Crystal record: CsAg2Bi (Pmmn)

This crystal was built from CsNa2Bi (Pmmn) by replacing Na by Ag.

r2SCAN: meta-GGA DFT (our DFT code), gave the structure
HSE06: hybrid DFT (our DFT code), relaxed for itself
PBEsol: plane-wave DFT (our DFT code), relaxed for itself
PET-MAD-S 1.6: machine-learned potential, relaxed for itself

Computing times, on virtual CPUs of a shared AMD EPYC server
Method | k-points | One run
r2SCAN (our DFT code) | 7×5×5 | 77 s on 1 CPU
PBEsol (our DFT code) | 7×5×5 | 46 s on 1 CPU
r2SCAN+rVV10 (VASP) | 7×5×5 | not given
HLE17 (VASP) | 7×5×5 | not given
HSE06 (our DFT code) | 7×5×5 | 39 s on 8 CPUs
PET-MAD-S 1.6 | n/a | under 1 s on 1 CPU
One run is the wall time to compute the 8-atom cell from scratch, at fixed geometry with those k-points, plus any analysis of its bands, orbitals and charges, which differs between methods.

HSE06 tends to make a metal's bands too wide and its moments too large, so a GGA is often nearer to measurement. The density of states is a broadened average over interpolated bands, and can be 20% or more from the value at the Fermi level itself.

The crystal is orthorhombic (Pmmn). Its primitive cell in JSON:
{"lattice_angstrom": [[0.0, 0.0, 4.9337], [7.6094, 0.0, 0.0], [0.0, 7.3793, 0.0]], "species": ["Ag", "Ag", "Ag", "Ag", "Cs", "Cs", "Bi", "Bi"], "fractional": [[0.0, 0.8122, 0.557], [0.5, 0.6878, 0.443], [0.0, 0.1878, 0.557], [0.5, 0.3122, 0.443], [0.0, 0.0, 0.1082], [0.5, 0.5, 0.8918], [0.0, 0.5, 0.3163], [0.5, 0.0, 0.6837]]}

Property | r2SCAN | HSE06 | PBEsol | PET-MAD-S 1.6
Formation energy (eV/atom) | −0.202 | −0.218 | −0.143 | −0.178
Volume per atom (Å³) | 34.63 | 35.27 | 33.19 | 34.82
Bulk modulus (GPa) | n/a | 19 | 21 | 18
Density of states within 0.4 eV of E_F (states/eV per atom) | 0.15 | 0.11 | 0.16 | n/a
Shear modulus (GPa) | n/a | 8 | 8 | 8
Debye temperature from elasticity (K) | n/a | 114 | 111 | 115

It has no band gap in r2SCAN. It has none in HSE06 either.

At 0 K, r2SCAN finds no imaginary vibration at the zone centre.